Computed properties of Sn3Si4Ge7 (R3m)

The starting structure is that of SiGe (F-43m), with 3/7 of the Si replaced by Sn in one ordered arrangement.

Method
Structure relaxed by PBEsol in the program VASP. Relaxed separately: the machine-learned potential MACE-MPA-0.

Computing times, on virtual CPUs of a shared server
Method | k-points | One run
PBEsol (VASP) | 8×8×8 | 3.1 min on 12 CPUs
r2SCAN+rVV10 (VASP) | 8×8×8 | 11 min on 6 CPUs
MACE-MPA-0 | n/a | under 1 s on 1 CPU
One run is the wall time to compute the 14-atom cell from scratch, at fixed geometry with those k-points, plus any analysis of its bands, orbitals and charges, which differs between methods.

The density of states is a broadened average over interpolated bands, and can be 20% or more from the value at the Fermi level itself.

Structure
The crystal is trigonal (R3m). Its primitive cell in extended XYZ format, in Å:
14
Lattice="4.0885 0 0 -2.0442 -3.5407 0 0 2.3605 -23.4357" pbc="T T T"
Si 2.044 -1.18 -23.404
Si 0 -2.36 -6.726
Si 0 0 -9.866
Si 0 0 -20.263
Ge 2.044 -1.18 -0.696
Ge 0 -2.36 -4.34
Ge 0 0 -7.457
Ge 2.044 -1.18 -10.593
Ge 2.044 1.18 -14.25
Ge 0 0 -17.876
Ge 2.044 -1.18 -20.995
Sn 2.044 -1.18 -3.338
Sn 2.044 -1.18 -13.239
Sn 2.044 1.18 -16.867

Stability
At 0 K, MACE-MPA-0 finds no imaginary vibration in a supercell of 56 atoms. In PBEsol it is unstable against its elements.

Properties
Property | Method and value
Formation energy (eV/atom) | PBEsol gives 0.077, MACE-MPA-0 gives 0.079
Volume per atom (Å³) | PBEsol gives 24.23, MACE-MPA-0 gives 24.76
Bulk modulus (GPa) | MACE-MPA-0 gives 64
Density of states within 0.4 eV of E_F (states/eV per atom) | PBEsol gives 0.09

It has no band gap in PBEsol.